Relaxed structures: MoIr3

In MoIr3, every Mo atom was replaced by Fe or Re. Each began in the structure of MoIr3, and the atoms and the lattice relaxed within its symmetry.

MoIr3 (P63/mmc), relaxed in OFR2 (VASP):
{"group": "P6_3/mmc", "cell": {"a": 5.492, "c": 4.379}, "sites": [["Ir", "6h", 0.1664, 0.3328, 0.25], ["Mo", "2d", "1/3", "2/3", 0.75]]}

FeIr3 (P63/mmc), spin-polarized, not the ground state, relaxed in r2SCAN (VASP):
{"group": "P6_3/mmc", "cell": {"a": 5.425, "c": 4.345}, "sites": [["Fe", "2d", "1/3", "2/3", 0.75], ["Ir", "6h", 0.1689, 0.3378, 0.25]]}

FeIr3 (P63/mmc), spin-polarized, not the ground state, relaxed in OFR2 (VASP):
{"group": "P6_3/mmc", "cell": {"a": 5.405, "c": 4.287}, "sites": [["Fe", "2d", "1/3", "2/3", 0.75], ["Ir", "6h", 0.1695, 0.339, 0.25]]}

ReIr3 (P63/mmc), relaxed in r2SCAN (VASP):
{"group": "P6_3/mmc", "cell": {"a": 5.495, "c": 4.379}, "sites": [["Ir", "6h", 0.1674, 0.3348, 0.25], ["Re", "2d", "1/3", "2/3", 0.75]]}

ReIr3 (P63/mmc), relaxed in OFR2 (VASP):
{"group": "P6_3/mmc", "cell": {"a": 5.478, "c": 4.365}, "sites": [["Ir", "6h", 0.1673, 0.3346, 0.25], ["Re", "2d", "1/3", "2/3", 0.75]]}

FeIr3 (P63/mmc), held on the lattice of MoIr3, spin-polarized, relaxed in r2SCAN (VASP):
{"group": "P6_3/mmc", "cell": {"a": 5.512, "c": 4.395}, "sites": [["Fe", "2d", "1/3", "2/3", 0.75], ["Ir", "6h", 0.1687, 0.3375, 0.25]]}

FeIr3 (P63/mmc), held on the lattice of MoIr3, spin-polarized, relaxed in PBEsol (VASP):
{"group": "P6_3/mmc", "cell": {"a": 5.483, "c": 4.373}, "sites": [["Fe", "2d", "1/3", "2/3", 0.75], ["Ir", "6h", 0.1693, 0.3386, 0.25]]}

FeIr3 (P63/mmc), held on the lattice of MoIr3, spin-polarized, relaxed in OFR2 (VASP):
{"group": "P6_3/mmc", "cell": {"a": 5.492, "c": 4.379}, "sites": [["Fe", "2d", "1/3", "2/3", 0.75], ["Ir", "6h", 0.1691, 0.3382, 0.25]]}
